Crystal record: SnZn2Se2Te (P3m1)

This crystal was modelled from SnGe2Se2Te (P3m1; itself made from GeSe by substitution) by replacing Ge by Zn.

How was it computed?
The geometry is from rev-vdW-DF2 (VASP, 500 eV cutoff) under symmetry constraints.

Computing times, on virtual CPUs of a shared server
Method | k-points | One run
rev-vdW-DF2 (VASP) | 11×11×4 | 3.4 min on 1 CPU
One run is the wall time to compute the 6-atom cell from scratch, at fixed geometry with those k-points, plus any analysis of its bands, orbitals and charges, which differs between methods.

A machine-learned potential finds that this structure, once disturbed, distorts and gains at least 129 meV per atom. Spin-orbit coupling is left out of the properties listed below, though the crystal holds Te.

Where are the atoms?
The crystal is trigonal (P3m1). Its primitive cell in POSCAR format:
SnZn2Se2Te
1.0
4.0708 0 0
-2.0354 3.5254 0
0 0 11.2315
Zn Se Sn Te
2 2 1 1
Direct
0 0 0.0384
0.3333 0.6667 0.7361
0.3333 0.6667 0.0937
0.6667 0.3333 0.7952
0.6667 0.3333 0.3394
0 0 0.4971

What does the calculation predict?
Method | Band gap (eV) | Formation energy (eV/atom) | Volume per atom (Å³)
rev-vdW-DF2 | 0.26 | −0.358 | 26.86

Local-orbital LDA in the program CP2K disagrees on the volume per atom, giving 21.73 Å³.